Computed properties of Mn6IrAu (P-6m2)

Mn6IrAu was derived from Mn6IrPt (P-6m2; itself made from Mn3Pt by substitution) by replacing Pt by Au.

How was it computed?
We optimised the atoms and lattice with plane-wave PBE in GPAW, keeping the symmetry. For comparison we relaxed it with the machine-learned potential MACE-MPA-0, r2SCAN (VASP) and PW91 (VASP).

Computing times, on virtual CPUs of a shared server
Method | k-points | One run
PBE (GPAW) | 8×8×9 | 70 s on 6 CPUs
PW91 (VASP) | 8×8×9 | not given
r2SCAN (VASP) | 8×8×9 | not given
MACE-MPA-0 | n/a | under 1 s on 1 CPU
One run is the wall time to compute the 8-atom cell from scratch, at fixed geometry with those k-points, plus any analysis of its bands, orbitals and charges, which differs between methods.

The density of states is a broadened average over interpolated bands, and can be 20% or more from the value at the Fermi level itself. The orbitals' densities at the program's own Fermi level add up to more than the PBE density of states. Two such values in three are over 10% too low, and some by half. The properties listed below are for a state with no moment on Mn. The formation energy's elemental references include antiferromagnetic fcc Mn. A review of the runs doubts the formation energy from r2SCAN (VASP), as a missing or small moment may come from starting with too little spin, or none.

Where are the atoms?
data_Mn6IrAu
_symmetry_space_group_name_H-M 'P-6m2'
_symmetry_Int_Tables_number 187
_cell_length_a 5.247
_cell_length_b 5.247
_cell_length_c 4.067
_cell_angle_alpha 90
_cell_angle_beta 90
_cell_angle_gamma 120
loop_
_atom_site_label
_atom_site_fract_x
_atom_site_fract_y
_atom_site_fract_z
Mn1 0.0281 0.514 0
Mn2 0.1838 0.3676 0.5
Ir1 0.6667 0.3333 0.5
Au1 0 0 0

What is known of its stability?
At 0 K, MACE-MPA-0 finds no imaginary vibration in a supercell of 64 atoms.

What does the calculation predict?
Property | PBE | MACE-MPA-0 | r2SCAN | PW91
Formation energy (eV/atom) | 0.001 | 0.000 | 0.341 | −0.047
Volume per atom (Å³) | 12.12 | 12.76 | 11.74 | 12.06
Bulk modulus (GPa) | n/a | 42 | n/a | n/a
Density of states at E_F (states/eV per atom) | 0.56 | n/a | 0.49 | 0.60

It has no band gap in PBE, and the states at the Fermi level are mainly Mn d.